Crystal record: Ba2Mg6SiGe2 (Amm2)

Ba2Mg6SiGe2 was derived from Ba2Mg6Ge3 (P-62m) by replacing 33.3% of the Ge by Si in an ordered pattern.

VASP relaxed the cell in r2SCAN, with PBE PAW potentials (Mg, Si, Ge_d, Ba_sv_GW), a 520 eV cutoff, Gaussian smearing of 0.1 eV. That geometry also served for the hybrid HSE06 (VASP). A copy was also relaxed with PBEsol (VASP) and the machine-learned potential SevenNet-l3i5.

Computing times, on virtual CPUs of a shared Intel Xeon server
Method | k-points | One run
r2SCAN (VASP) | 4×4×7 | 4.4 min on 2 CPUs
PBEsol (VASP) | 4×4×7 | 4.4 min on 1 CPU
SCAN+rVV10 (VASP) | 4×4×7 | 5.7 min on 2 CPUs
LAK (VASP) | 4×4×7 | 2.6 min on 4 CPUs
HSE06 (VASP) | 4×4×8 | 18 min on 16 CPUs
SevenNet-l3i5 | n/a | under 1 s on 1 CPU
One run is the wall time to compute the 11-atom cell from scratch, at fixed geometry with those k-points, plus any analysis of its bands, orbitals and charges, which differs between methods. HSE06 (VASP) takes its exact exchange from every second k-point along each axis.

Optical values are for the mean permittivity over polarisations, from direct transitions, broadened by 0.1 eV or more, and lack excitons, local fields and phonons. They have a k-mesh of their own (6×6×10), which can leave them a few per cent off. Free electrons have Gaussian fillings of 0.2 eV here, and an assumed damping of 0.1 eV. In tests on known metals, the reflectance of orange or red light was typically 5 points off, but up to 30 in coloured ones such as copper and gold. In tests on known crystals, the index and extinction at 193 nm were typically 0.1 off, and at times 0.6. HSE06 tends to make a metal's bands too wide and its moments too large, so a GGA is often nearer to measurement. The density of states is a broadened average over interpolated bands, and can be 20% or more from the value at the Fermi level itself.

data_Ba2Mg6SiGe2
_symmetry_space_group_name_H-M 'Amm2'
_symmetry_Int_Tables_number 38
_cell_length_a 4.617
_cell_length_b 14.686
_cell_length_c 8.474
_cell_angle_alpha 90
_cell_angle_beta 90
_cell_angle_gamma 90
loop_
_atom_site_label
_atom_site_fract_x
_atom_site_fract_y
_atom_site_fract_z
Mg1 0 0 0.204
Mg2 0 0.3989 0.3989
Mg3 0.5 0 0.7017
Mg4 0.5 0.1467 0.1488
Si1 0.5 0 0.3654
Ge1 0.5 0.3169 0.3169
Ba1 0 0.1668 0.5

Property | Method and value
Formation energy (eV/atom) | r2SCAN gives −0.359, PBEsol gives −0.328, SevenNet-l3i5 gives −0.299
Volume per atom (Å³) | r2SCAN gives 26.12, PBEsol gives 25.49, SevenNet-l3i5 gives 26.86
Reflectance at 589 nm (%) | r2SCAN gives 49.2, PBEsol gives 55.7
Refractive index at 589 nm | r2SCAN gives 4.22, PBEsol gives 3.65
Extinction coefficient at 193 nm | r2SCAN gives 1.69, PBEsol gives 1.62
Bulk modulus (GPa) | SevenNet-l3i5 gives 36
Density of states within 0.4 eV of E_F (states/eV per atom) | r2SCAN gives 0.35, HSE06 gives 0.30, PBEsol gives 0.39

It has no band gap in r2SCAN. It has none in HSE06 either.

At 0 K, SevenNet-l3i5 finds no imaginary vibration in a supercell of 22 atoms.